Relaxed structures from a DFT study of O on N's site in BN (P63/mmc)

They can include metastable forms and reference structures, such as a clean host or a free molecule. Learned potentials proposed many of the starting structures, and made any amorphous part.

A periodic cell (B48N47O, atomic moments summing to 0.5 μB), relaxed in DD-RSH-CAM:
96
Lattice="3.7508 -6.4965 6.5286 -7.5016 0 6.5286 -5.001 -8.662 0" pbc="T T T"
N -4.994 -5.756 1.472
N -3.748 -7.924 1.647
B -4.996 -7.193 1.611
B -2.497 -7.203 1.638
N -2.497 -5.762 1.614
B -3.748 -5.039 1.565
B -1.247 -5.041 1.637
N -3.745 -3.594 1.606
N -1.244 -3.597 1.648
B -2.494 -2.875 1.642
B -3.745 -9.368 1.659
N -6.244 -7.926 1.653
B 0.006 -2.873 1.658
N -2.495 -1.43 1.663
N 0.006 -1.429 1.669
B -1.244 -0.707 1.663
B -5.035 -5.776 4.566
B -3.781 -12.298 4.926
N -5.033 -11.576 4.94
N -2.532 -11.574 4.916
B -2.529 -10.136 4.929
N -8.781 -9.408 4.933
N -1.288 -9.406 4.919
B -8.776 -7.966 4.925
B -1.294 -7.964 4.922
N -7.511 -7.243 4.936
N -2.559 -7.243 4.931
N -0.044 -7.243 4.921
B -7.526 -5.782 4.921
B -2.544 -5.783 4.927
B -0.036 -5.798 4.93
N -6.294 -5.076 4.886
N -3.775 -5.077 4.891
N -1.282 -5.076 4.943
N 1.217 -5.077 4.923
B -6.287 -3.643 4.917
B -3.786 -3.645 4.927
B -1.287 -3.635 4.944
N -5.034 -2.912 4.907
N -2.533 -2.912 4.95
B -5.035 -1.474 4.917
B -7.541 -10.138 4.951
B -5.036 -10.143 4.96
N -6.281 -9.411 4.972
N -3.789 -9.411 4.959
B -6.299 -7.99 4.986
B -3.772 -7.99 4.978
O -5.036 -7.306 5.041
N -3.744 -12.257 8.146
B -2.489 -11.537 8.096
N -2.495 -10.092 8.13
B -1.244 -9.371 8.146
B -3.742 -13.699 8.172
N -6.245 -12.259 8.186
B -7.496 -11.538 8.189
B -4.993 -11.537 8.171
N -9.997 -10.092 8.194
N -7.497 -10.093 8.191
N -4.995 -10.093 8.171
B -8.747 -9.37 8.191
B -6.246 -9.372 8.184
B -3.743 -9.372 8.162
N -8.747 -7.927 8.184
N -6.246 -7.928 8.177
N -3.745 -7.927 8.167
N -1.243 -7.927 8.17
B -7.497 -7.204 8.183
B -4.995 -7.204 8.185
B -2.493 -7.205 8.176
B 0.007 -7.204 8.185
N -7.497 -5.762 8.18
N -4.995 -5.763 8.189
N -2.495 -5.762 8.183
N 0.007 -5.76 8.188
B -6.244 -5.041 8.179
B -3.746 -5.039 8.182
B -1.244 -5.04 8.184
N -6.247 -3.597 8.187
N -3.746 -3.595 8.19
B -4.997 -2.875 8.19
B -7.529 -14.462 11.441
N -8.781 -13.741 11.437
N -6.275 -13.739 11.443
B -8.781 -12.298 11.445
B -6.282 -12.294 11.447
N -7.533 -11.572 11.438
B -7.534 -10.129 11.444
N -6.288 -9.405 11.446
B -6.289 -7.963 11.448
N -5.037 -7.241 11.448
N -2.533 -7.243 11.444
B -5.033 -5.798 11.445
N -5.036 -11.571 11.458
B -5.035 -10.127 11.453
N -3.786 -9.406 11.459
B -3.786 -7.966 11.451

A periodic cell (B48N47O, charge -1), relaxed in DD-RSH-CAM:
96
Lattice="3.7508 -6.4965 6.5286 -7.5016 0 6.5286 -5.001 -8.662 0" pbc="T T T"
N -4.99 -5.732 1.524
B -3.755 -5.036 1.54
N -3.73 -3.582 1.5
B -1.25 -5.046 1.648
B -2.486 -2.861 1.617
N -2.494 -5.763 1.659
N -1.24 -3.594 1.658
B 0.005 -2.86 1.744
N -2.481 -1.417 1.704
B -2.515 -7.214 1.811
B -3.752 -9.324 1.914
N 0.006 -1.421 1.884
B -1.236 -0.659 1.885
N -6.254 -7.899 2.058
N -3.737 -7.898 2.075
B -4.999 -6.999 2.405
B -5.03 -5.912 4.068
N -6.275 -5.107 4.487
N -3.794 -5.108 4.505
B -6.271 -3.668 4.653
B -3.801 -3.673 4.676
N -5.034 -2.912 4.686
B -7.504 -5.787 4.753
B -2.568 -5.788 4.776
N -2.553 -2.927 4.848
B -5.035 -1.471 4.82
B -7.55 -10.148 4.922
N -8.784 -9.404 4.901
B -8.769 -7.955 4.923
B -1.303 -7.946 4.945
N -7.504 -7.238 4.936
N -0.043 -7.229 4.923
B -0.044 -5.786 4.926
N -1.299 -5.073 4.879
N 1.215 -5.068 4.943
B -1.298 -3.633 4.892
B -3.783 -12.289 4.96
N -5.041 -11.576 4.965
N -2.531 -11.564 4.958
B -5.043 -10.142 5.014
B -2.531 -10.125 4.98
N -6.296 -9.425 5.025
N -3.791 -9.416 5.037
N -1.288 -9.39 4.955
B -6.286 -7.996 5.047
N -2.572 -7.235 4.951
B -3.799 -7.989 5.054
O -5.045 -7.35 5.215
N -2.497 -10.089 8.014
B -1.238 -9.376 8.046
B -4.985 -11.56 8.149
B -2.475 -11.54 8.057
N -4.997 -10.111 8.125
B -3.744 -9.385 8.088
N -3.748 -7.941 8.115
N -1.242 -7.932 8.103
B -2.494 -7.219 8.12
N -2.498 -5.776 8.146
N -6.247 -12.275 8.166
N -3.739 -12.267 8.168
B -7.498 -11.556 8.182
N -7.499 -10.112 8.197
B -8.753 -9.383 8.249
B -6.247 -9.393 8.164
N -8.75 -7.94 8.24
N -6.25 -7.946 8.164
B -7.504 -7.221 8.19
B -4.999 -7.221 8.152
B 0.014 -7.211 8.184
N -7.497 -5.774 8.187
N -4.999 -5.777 8.178
N 0.008 -5.771 8.204
B -3.749 -5.055 8.166
B -1.24 -5.057 8.163
B -6.249 -5.049 8.189
N -6.25 -3.603 8.232
N -3.752 -3.609 8.189
B -5.003 -2.874 8.236
B -3.724 -13.715 8.316
N -10.005 -10.091 8.298
N -3.769 -9.412 11.324
B -7.526 -14.446 11.44
N -8.779 -13.725 11.449
N -6.27 -13.725 11.44
B -6.27 -12.278 11.437
N -5.018 -11.561 11.38
B -5.025 -10.116 11.37
N -6.281 -9.389 11.42
B -3.774 -7.965 11.389
B -6.284 -7.946 11.438
N -5.026 -7.232 11.433
N -2.528 -7.231 11.392
B -8.776 -12.282 11.483
N -7.525 -11.554 11.454
B -7.532 -10.11 11.456
B -5.029 -5.786 11.462

A periodic cell (B48N47O, atomic moments summing to 0.5 μB), relaxed in DD-RSH-CAM:
96
Lattice="3.7508 -6.4965 6.5286 -7.5016 0 6.5286 -5.001 -8.662 0" pbc="T T T"
B -3.751 -9.383 1.622
N -6.252 -7.94 1.631
N -3.752 -7.939 1.616
B -5 -7.219 1.62
B -2.501 -7.219 1.624
N -5.002 -5.774 1.635
N -2.501 -5.774 1.619
B -3.75 -5.052 1.628
B -1.25 -5.053 1.621
N -3.751 -3.61 1.638
N -1.251 -3.609 1.619
B -2.501 -2.887 1.627
B 0 -2.887 1.619
N -2.502 -1.444 1.628
N -0.001 -1.444 1.619
B -1.251 -0.723 1.621
O -5.054 -7.18 4.742
N -4.996 -11.548 4.847
B -6.275 -7.939 4.815
N -7.498 -7.212 4.846
B -5.01 -5.745 4.819
B -3.747 -12.274 4.863
N -2.5 -11.552 4.865
B -7.496 -10.103 4.879
B -4.98 -10.104 4.861
B -2.503 -10.104 4.874
N -8.744 -9.38 4.891
N -6.241 -9.364 4.861
N -3.749 -9.395 4.899
N -1.246 -9.383 4.899
B -8.755 -7.94 4.88
B -1.25 -7.934 4.878
N -2.488 -7.21 4.904
N 0.006 -7.214 4.873
B -7.509 -5.767 4.858
B -2.489 -5.79 4.866
B 0.006 -5.773 4.867
N -6.252 -5.052 4.852
N -3.758 -5.064 4.865
N -1.247 -5.052 4.851
N 1.258 -5.055 4.88
B -6.251 -3.6 4.889
B -3.747 -3.608 4.883
B -1.24 -3.612 4.855
N -4.998 -2.888 4.897
N -2.494 -2.887 4.877
B -4.996 -1.442 4.903
B -3.717 -7.957 5.222
N -10.003 -10.106 8.149
N -6.252 -3.61 8.149
B -3.753 -13.714 8.156
N -6.253 -12.271 8.157
N -3.752 -12.271 8.164
B -7.502 -11.549 8.16
B -5.002 -11.547 8.168
B -2.502 -11.547 8.172
N -7.502 -10.105 8.16
N -5.002 -10.105 8.201
N -2.501 -10.105 8.209
B -8.753 -9.383 8.155
B -6.251 -9.383 8.188
B -1.251 -9.383 8.195
N -8.752 -7.94 8.15
N -6.25 -7.94 8.191
N -1.251 -7.941 8.21
B -7.5 -7.219 8.169
B -4.994 -7.223 8.236
B -0.002 -7.219 8.173
N -7.501 -5.775 8.153
N -5.001 -5.776 8.192
N -2.502 -5.774 8.204
N -0.001 -5.775 8.164
B -6.25 -5.054 8.167
B -3.751 -5.053 8.189
B -1.252 -5.053 8.17
N -3.751 -3.609 8.16
B -5.001 -2.887 8.156
B -3.751 -9.38 8.251
B -2.504 -7.22 8.255
N -3.749 -7.942 8.355
B -7.501 -14.437 11.434
N -8.747 -13.713 11.429
N -6.248 -13.715 11.423
B -8.752 -12.269 11.414
B -6.253 -12.271 11.421
N -7.498 -11.55 11.422
N -5 -11.547 11.417
B -7.503 -10.103 11.428
B -5 -10.101 11.43
N -6.247 -9.383 11.431
N -3.747 -9.382 11.439
B -6.25 -7.938 11.426
B -3.747 -7.936 11.437
N -4.998 -7.22 11.442
N -2.492 -7.218 11.444
B -4.995 -5.776 11.428
